Crystal record: Ge3Se2Te (P2/m)

The starting structure is that of GeSe (Fm-3m), with 1/3 of the Se replaced by Te in one ordered arrangement.

Structure relaxed by r2SCAN in the program VASP. Relaxed separately: PBEsol (VASP) and the machine-learned potential PET-OMAD-S.

Computing times, on virtual CPUs of a shared AMD EPYC server
Method | k-points | One run
r2SCAN (VASP) | 5×9×4 | not given
r2SCAN (GPAW) | 5×9×4 | 5 min on 6 CPUs
PBEsol (VASP) | 5×9×4 | not given
LAK (VASP) | 5×9×4 | not given
HSE06 (VASP) | 3×5×2 | not given
PET-OMAD-S | n/a | under 1 s on 1 CPU
One run is the wall time to compute the 12-atom cell from scratch, at fixed geometry with those k-points, plus any analysis of its bands, orbitals and charges, which differs between methods.

A machine-learned potential finds that this structure, once disturbed, distorts and gains at least 29 meV per atom.

data_Ge3Se2Te
_symmetry_space_group_name_H-M 'P2/m'
_symmetry_Int_Tables_number 10
_cell_length_a 7.029
_cell_length_b 4.061
_cell_length_c 9.942
_cell_angle_alpha 90
_cell_angle_beta 90.05
_cell_angle_gamma 90
loop_
_atom_site_label
_atom_site_fract_x
_atom_site_fract_y
_atom_site_fract_z
Ge1 0.3409 0 0.3426
Ge2 0 0 0
Ge3 0.1748 0.5 0.6622
Ge4 0.5 0.5 0
Se1 0.6665 0 0.167
Se2 0 0 0.5
Se3 0.5 0.5 0.5
Te1 0.1668 0.5 0.1736

Formation energy (eV/atom): r2SCAN gives −0.071, PBEsol gives −0.167, PET-OMAD-S gives −0.170
Volume per atom (Å³): r2SCAN gives 23.65, PBEsol gives 22.94, PET-OMAD-S gives 22.95
Bulk modulus (GPa): PET-OMAD-S gives 61

It has no band gap in r2SCAN.

At 0 K, PET-OMAD-S finds it unstable, with imaginary vibration at the zone centre (down to 96i cm⁻¹).